Monoclinic C5H13Cl3N2Mn from first principles

C5H13Cl3N2Mn was modelled from C5H13Cl3N2Zn (P21) by replacing Zn by Mn.

Method
HSE06+D3: hybrid DFT (VASP), gave the structure
r2SCAN+D3(BJ): meta-GGA DFT (our DFT code), relaxed for itself

Computing times, on virtual CPUs of a shared AMD EPYC server
Method | k-points | One run
HSE06+D3 (VASP) | 3×3×2 | not given
r2SCAN+D3(BJ) (our DFT code) | 3×3×2 | 96 s on 4 CPUs
HLE17 (VASP) | 3×3×2 | not given
LAK (VASP) | 3×3×2 | not given
DD-r2SCANH (VASP) | 2×2×1 | not given
One run is the wall time to compute the 48-atom cell from scratch, at fixed geometry with those k-points, plus any analysis of its bands, orbitals and charges, which differs between methods. One run of DD-r2SCANH (VASP) leaves out the run for its permittivity. Semilocal runs correct the energies, forces and stresses of HSE06+D3 (VASP) for a coarse k-mesh, and a single run's time leaves them out.

The formation energy's elemental references include diamond-cubic C and antiferromagnetic fcc Mn. HSE06+D3 (VASP): In tests on layered crystals, this functional mostly had a layer's own lattice within 1%, but put the layers 2 to 3% too far apart. The HSE06+D3 k-mesh is coarse, which can put its gap about 0.05 eV off. Bulk C5H13Cl3N2Mn was computed with parallel spins. At its relaxed geometry under rVV10, one antiparallel start ends within 15 meV per magnetic atom, so the true order is left open.

Properties
Property | Method and value
Band gap (eV) | HSE06+D3 gives 5.80, r2SCAN+D3(BJ) gives 3.81
Formation energy (eV/atom) | r2SCAN+D3(BJ) gives −0.471
Spin moment per atom (μB) | HSE06+D3 gives 0.21, r2SCAN+D3(BJ) gives 0.21
Volume per atom (Å³) | HSE06+D3 gives 11.16, r2SCAN+D3(BJ) gives 10.95

In HSE06+D3 the conduction edge is mainly Mn d. The hybrid DD-r2SCANH in the program VASP disagrees on the band gap, giving 7.94 eV. LDA in the program VASP disagrees on the band gap, giving 2.17 eV.

Stability
At 0 K, rVV10 in our DFT code finds no imaginary vibration at the zone centre.

Structure
Monoclinic, P21 (No. 4), with a = 6.949 Å, b = 8.172 Å, c = 9.746 Å, β = 104.6°
H 2a (0.230, 0.063, 0.951), 2a (0.028, 0.587, 0.116), 2a (0.337, 0.446, 0.782), 2a (0.551, 0.794, 0.115), 2a (0.688, 0.484, 0.403), 2a (0.563, 0.500, 0.222), 2a (0.220, 0.276, 0.588), 2a (0.020, 0.342, 0.760), 2a (0.147, 0.354, 0.942), 2a (0.560, 0.401, 0.634), 2a (0.539, 0.217, 0.536), 2a (0.338, 0.717, 0.282), 2a (0.013, 0.052, 0.650)
C 2a (0.115, 0.109, 0.861), 2a (0.313, 0.049, 0.695), 2a (0.343, 0.231, 0.672), 2a (0.140, 0.290, 0.843), 2a (0.538, 0.269, 0.638)
N 2a (0.126, 0.016, 0.734), 2a (0.328, 0.323, 0.802)
Cl 2a (0.701, 0.181, 0.029), 2a (0.152, 0.614, 0.578), 2a (0.266, 0.236, 0.235)
Mn 2a (0.938, 0.258, 0.240)